Relaxed structures: Cd2MgZnS3Te

One point defect at a time was put into Cd2MgZnS3Te: S vacancy (next to 1 Cd, 2 Mg and 1 Zn); Cd-on-Zn antisite; Cd vacancy (next to 3 S and 1 Te). The perfect cell has 32 atoms. Its lattice was held, and the atoms relaxed.

A neutral S vacancy (next to 1 Cd, 2 Mg and 1 Zn) in Cd2MgZnS3Te (Pm), 32-atom cell, relaxed in r2SCAN:
31
Lattice="-6.7185 0 -7.1348 6.819 0 -7.2301 6.7688 -8.3764 -0.0477" pbc="T T T"
S 4.239 -4.193 -13.249
Cd -0.076 0 -13.247
Cd 3.482 -2.021 -12.149
Cd 3.346 -6.268 -12.04
S 0.89 -2.043 -11.989
Mg 7.292 -6.125 -9.625
Mg 0.523 -2.251 -9.578
Te 4.464 -6.298 -9.461
Te -2.304 -2.078 -9.414
Te 4.1 -1.987 -9.391
S 1.008 -4.327 -8.379
S 7.776 -4.049 -8.427
Zn 3.372 -4.243 -8.245
Zn -3.383 0 -8.179
Zn 2.754 0 -8.071
Cd 0.372 0 -6.606
S 4.189 -4.183 -6.066
S -2.354 0 -6.109
S 4.08 0 -6.085
Cd -0.006 -4.199 -5.986
Cd 6.763 -4.177 -6.034
Cd 3.432 -6.356 -4.966
S 7.511 -6.331 -4.877
Cd 3.296 -2.108 -4.857
S 0.84 -6.334 -4.806
S 0.743 -2.046 -4.829
Mg 6.951 -6.366 -2.465
Mg 0.182 -2.01 -2.417
Te 4.049 -6.389 -2.209
S 0.979 0 -1.209
Zn 3.321 -4.133 -1.062

A neutral S vacancy (next to 1 Cd, 2 Mg and 1 Zn) in Cd2MgZnS3Te (Pm), 32-atom cell, relaxed in PBEsol:
31
Lattice="-6.6617 0 -7.087 6.7557 0 -7.1764 6.7087 -8.3295 -0.0447" pbc="T T T"
Cd -0.088 0 -13.158
S 4.201 -4.171 -13.148
Cd 3.437 -2.012 -12.074
Cd 3.319 -6.236 -11.951
S 0.873 -2.02 -11.91
Mg 7.298 -6.164 -9.51
Mg 0.589 -2.166 -9.465
Te 4.437 -6.266 -9.397
Te -2.271 -2.064 -9.352
Te 4.026 -1.971 -9.326
S 7.698 -4.034 -8.353
S 0.989 -4.296 -8.308
Zn 3.336 -4.233 -8.183
Zn -3.359 0 -8.138
Zn 2.691 0 -8.016
Cd 0.333 0 -6.539
S -2.334 0 -6.07
S 4.026 0 -6.055
S 4.154 -4.159 -6.016
Cd 6.704 -4.141 -5.983
Cd -0.005 -4.188 -5.938
Cd 3.39 -6.318 -4.942
S 7.445 -6.298 -4.867
S 0.826 -6.309 -4.778
Cd 3.272 -2.094 -4.819
S 0.737 -2.032 -4.823
Mg 6.886 -6.323 -2.454
Mg 0.178 -2.007 -2.409
Te 3.979 -6.359 -2.194
S 0.961 0 -1.197
Zn 3.289 -4.096 -1.051

A neutral Cd vacancy (next to 3 S and 1 Te) in Cd2MgZnS3Te (Pm), 32-atom cell, spin-polarized, relaxed in r2SCAN:
31
Lattice="-6.7185 0 -7.1348 6.819 0 -7.2301 6.7688 -8.3764 -0.0477" pbc="T T T"
S 4.277 -4.225 -13.36
Cd 6.886 -8.292 -13.176
Cd 3.402 -2.101 -12.196
Cd 3.377 -6.282 -12.148
S 0.846 -2.113 -11.996
Mg 7.169 -6.282 -9.652
Mg 0.399 -2.103 -9.58
Te 4.318 -6.282 -9.482
Te 4.319 -2.174 -9.504
Te -2.45 -2.014 -9.456
S 0.979 -4.204 -8.392
S 7.757 -4.18 -8.444
S 0.988 -0.008 -8.397
Zn 3.303 -0.039 -8.295
Zn 3.299 -8.33 -8.091
Zn 3.299 -4.235 -8.091
S 10.996 -8.339 -6.226
Cd 6.646 -4.175 -6.094
S 4.138 -8.309 -5.99
S 4.138 -4.256 -5.99
Cd -0.123 -0.013 -6.046
Cd 0.067 -4.272 -5.946
Cd 3.352 -2.087 -5.014
S 7.563 -6.282 -4.899
S 0.796 -2.075 -4.814
S 0.933 -6.282 -4.747
Mg 7.145 -6.282 -2.492
Te 4.228 -6.282 -2.437
Mg 0.348 -2.085 -2.397
S 7.698 -8.36 -1.257
Zn 3.253 -4.149 -1.113

A neutral Cd vacancy (next to 3 S and 1 Te) in Cd2MgZnS3Te (Pm), 32-atom cell, spin-polarized, relaxed in PBEsol (doubtful):
31
Lattice="-6.6617 0 -7.087 6.7557 0 -7.1764 6.7087 -8.3295 -0.0447" pbc="T T T"
S 4.225 -4.204 -13.242
Cd 6.797 -8.251 -13.084
Cd 3.376 -2.095 -12.097
Cd 3.343 -6.247 -12.03
S 0.84 -2.093 -11.925
Mg 7.153 -6.247 -9.6
Mg 0.417 -2.082 -9.505
Te 4.294 -6.247 -9.393
Te 4.269 -2.134 -9.409
Te -2.44 -2.031 -9.365
S 7.699 -8.327 -8.358
S 7.699 -4.167 -8.358
Zn 10.018 -8.263 -8.29
S 0.957 -4.186 -8.32
Zn 3.254 -8.28 -8.028
Zn 3.254 -4.214 -8.028
S 10.887 -8.29 -6.155
Cd 6.609 -4.159 -6.038
Cd -0.1 -0.005 -5.993
S 4.112 -8.27 -5.934
Cd 0.041 -4.244 -5.908
S 4.112 -4.224 -5.934
Cd 3.329 -2.069 -4.966
S 0.936 -6.247 -4.764
S 7.495 -6.247 -4.85
S 0.793 -2.071 -4.793
Te 4.09 -6.247 -2.636
Mg 6.955 -6.247 -2.451
Mg 0.37 -2.083 -2.373
S 7.619 -8.308 -1.233
Zn 3.262 -4.231 -1.114
